Monoclinic NiHgO2 from first principles

This crystal was built from PtHgO2 (P21/c; itself made from AgO by substitution) by replacing Pt by Ni.

Method
We optimised the atoms and lattice with plane-wave PBEsol in VASP, keeping the symmetry.

Computing times, on virtual CPUs of a shared server
Method | k-points | One run
PBEsol (VASP) | 7×8×7 | 3.8 min on 2 CPUs
One run is the wall time to compute the 8-atom cell from scratch, at fixed geometry with those k-points, plus any analysis of its bands, orbitals and charges, which differs between methods.

A machine-learned potential finds that this structure, once disturbed, distorts and gains at least 9 meV per atom. The properties listed below are for a state with no moment on Ni. Spin-orbit coupling is left out of the properties listed below, though the crystal holds Hg.

Structure
data_NiHgO2
_symmetry_space_group_name_H-M 'P21/c'
_symmetry_Int_Tables_number 14
_cell_length_a 5.105
_cell_length_b 4.026
_cell_length_c 5.162
_cell_angle_alpha 90
_cell_angle_beta 107.17
_cell_angle_gamma 90
loop_
_atom_site_label
_atom_site_fract_x
_atom_site_fract_y
_atom_site_fract_z
O1 0.6723 0.205 0.2751
Ni1 0.5 0 0.5
Hg1 0 0 0

Properties
Band gap (eV): PBEsol gives 0.43
Formation energy (eV/atom): PBEsol gives −0.596
Volume per atom (Å³): PBEsol gives 12.67

In PBEsol the gap is indirect; the valence edge is mainly Ni d; the conduction edge is mainly Ni d. The machine-learned potential CHGNet 0.3.0 has no result, as it relaxes the parent to another structure.